LiInSnO4 (Pmc21)

LiInSnO4 was derived from CuInSnO4 (Pmc21; itself made from Cd2SnO4 by substitution) by replacing Cu by Li.

Method
Our DFT code relaxed the cell in r2SCAN, with our DFT code's soft PAW datasets, plane waves to 500 eV, Gaussian smearing of 0.1 eV. That geometry also served for the hybrid HSEsol (our DFT code). A copy was also relaxed with PBE (our DFT code) and the machine-learned potential SevenNet-l3i5.

Computing times, on virtual CPUs of a shared Intel Xeon (Granite Rapids) server
Method | k-points | One run
r2SCAN (our DFT code) | 9×6×3 | 3.2 min on 1 CPU
r2SCAN (VASP) | 9×6×3 | not given
PBE (our DFT code) | 9×6×3 | 2.2 min on 1 CPU
r2SCAN (our DFT code, second run) | 9×6×3 | 76 s on 1 CPU
HSEsol (our DFT code) | 5×3×2 | 2.9 min on 2 CPUs
SevenNet-l3i5 | n/a | under 1 s on 1 CPU
One run is the wall time to compute the 14-atom cell from scratch, at fixed geometry with those k-points, plus any analysis of its bands, orbitals and charges, which differs between methods.

Structure
The crystal is orthorhombic (Pmc21). Its primitive cell in fractional coordinates:
a, b, c = 3.189, 5.137, 10.306 Å; α, β, γ = 90°, 90°, 90°
O 0 0.9573 0.8209
O 0 0.4786 0.1392
O 0 0.5214 0.6392
O 0 0.0427 0.3209
O 0.5 0.0335 0.5551
O 0.5 0.4596 0.4017
O 0.5 0.9665 0.0551
O 0.5 0.5404 0.9017
Li 0.5 0.8188 0.3815
Li 0.5 0.1812 0.8815
In 0.5 0.7488 0.7099
In 0.5 0.2512 0.2099
Sn 0 0.7326 0.9918
Sn 0 0.2674 0.4918

Li has 4 O at 1.86 to 2.10 Å; In has 6 O at 2.11 to 2.25 Å; Sn has 6 O at 2.00 to 2.11 Å.

Properties
Property | Method and value
Band gap (eV) | r2SCAN gives 2.72, HSEsol gives 3.60, PBE gives 1.88
Formation energy (eV/atom) | r2SCAN gives −1.938, PBE gives −1.702, SevenNet-l3i5 gives −1.722
Volume per atom (Å³) | r2SCAN gives 12.06, PBE gives 12.55, SevenNet-l3i5 gives 12.61
Bulk modulus (GPa) | SevenNet-l3i5 gives 100
Harmonic-mean electron mass (m_e) | r2SCAN gives 0.295, PBE gives 0.273

In r2SCAN the gap is direct; the valence edge is mainly O p.

Stability
At 0 K, SevenNet-l3i5 finds no imaginary vibration in a supercell of 56 atoms.